Crystal record: W2O3Se3 (Cmmm)

W2O3Se3 was built from Mo2O3S3 (C2/m; itself made from WO3 by substitution) by replacing Mo by W, then replacing S by Se.

VASP relaxed the cell in PBEsol, with PBE PAW potentials (O, Se, W_sv), a 520 eV cutoff, Gaussian smearing of 0.1 eV. A copy was also relaxed with the machine-learned potential PET-OMAD-S.

Computing times, on virtual CPUs of a shared server
Method | k-points | One run
PBEsol (VASP) | 6×6×9 | 2.1 min on 2 CPUs
PET-OMAD-S | n/a | under 1 s on 1 CPU
One run is the wall time to compute the 8-atom cell from scratch, at fixed geometry with those k-points, plus any analysis of its bands, orbitals and charges, which differs between methods.

A machine-learned potential finds that this structure, once disturbed, distorts and gains at least 83 meV per atom. The density of states is a broadened average over interpolated bands, and can be 20% or more from the value at the Fermi level itself.

Method | Formation energy (eV/atom) | Volume per atom (Å³) | Density of states at E_F (states/eV per atom)
PBEsol | −0.978 | 20.32 | 0.33
PET-OMAD-S | n/a | 20.23 | n/a

It has no band gap in PBEsol, and the states at the Fermi level are mainly Se p and W d.

At 0 K, PET-OMAD-S finds it unstable, with imaginary vibration at the zone centre (down to 29i cm⁻¹).

The crystal is orthorhombic (Cmmm). Its primitive cell in extended XYZ format, in Å:
8
Lattice="4.3647 -4.9243 0.0006 4.3647 4.9243 0.0006 -0.0005 0 3.7811" pbc="T T T"
O 2.487 0 1.891
O 6.242 0 1.891
O 4.365 0 0.001
Se 2.182 2.462 0
Se 0 0 0
Se 2.182 -2.462 0
W 2.475 0 0
W 6.254 0 0.001